La2Sc2BiSb (I4mm)

The starting structure is a calculated one from the Open Quantum Materials Database.

How was it computed?
VASP relaxed the cell in r2SCAN, with PBE PAW potentials (Sc_sv, Sb, La, Bi_d), a 450 eV cutoff, Gaussian smearing of 0.1 eV. That geometry also served for the hybrid HSE06 (VASP). A copy was also relaxed with PBEsol (VASP).

Computing times, on virtual CPUs of a shared Intel Xeon server
Method | k-points | One run
r2SCAN (VASP) | 8×8×8 | 5.1 min on 6 CPUs
PBEsol (VASP) | 8×8×8 | 4.2 min on 1 CPU
HSE06 (VASP) | 8×8×8 | 40 min on 16 CPUs
One run is the wall time to compute the 6-atom cell from scratch, at fixed geometry with those k-points, plus any analysis of its bands, orbitals and charges, which differs between methods. HSE06 (VASP) takes its exact exchange from every second k-point along each axis.

HSE06 tends to make a metal's bands too wide and its moments too large, so a GGA is often nearer to measurement. The density of states is a broadened average over interpolated bands, and can be 20% or more from the value at the Fermi level itself.

Where are the atoms?
The crystal is tetragonal (I4mm). Its primitive cell in POSCAR format:
La2Sc2BiSb
1.0
0 -4.574 0
-4.574 0 0
2.287 -2.287 -8.4577
Sc Sb La Bi
2 1 2 1
Direct
0.6687 0.8313 0.6626
0.1687 0.3313 0.6626
0.5492 0.4508 0.9017
0.9988 0.0012 0.0024
0.3499 0.6501 0.3001
0.7949 0.2051 0.4102

What does the calculation predict?
Property | Method and value
Formation energy (eV/atom) | r2SCAN gives −0.924, PBEsol gives −0.812
Volume per atom (Å³) | r2SCAN gives 29.49, PBEsol gives 28.30
Bulk modulus (GPa) | PBEsol gives 65
Density of states at E_F (states/eV per atom) | r2SCAN gives 1.29, HSE06 gives 0.70, PBEsol gives 1.47
Shear modulus (GPa) | PBEsol gives 31
Debye temperature from elasticity (K) | PBEsol gives 232

It has no band gap in r2SCAN, and the states at the Fermi level are mainly Sc d and La d. It has none in HSE06 either. The machine-learned potential SevenNet-0 disagrees on the Debye temperature from elasticity, giving 163 K.

What is known of its stability?
At 0 K, PBEsol finds no imaginary vibration at the zone centre, though the machine-learned potential SevenNet-0 finds it unstable, with imaginary vibration in a supercell of 24 atoms (down to 27i cm⁻¹).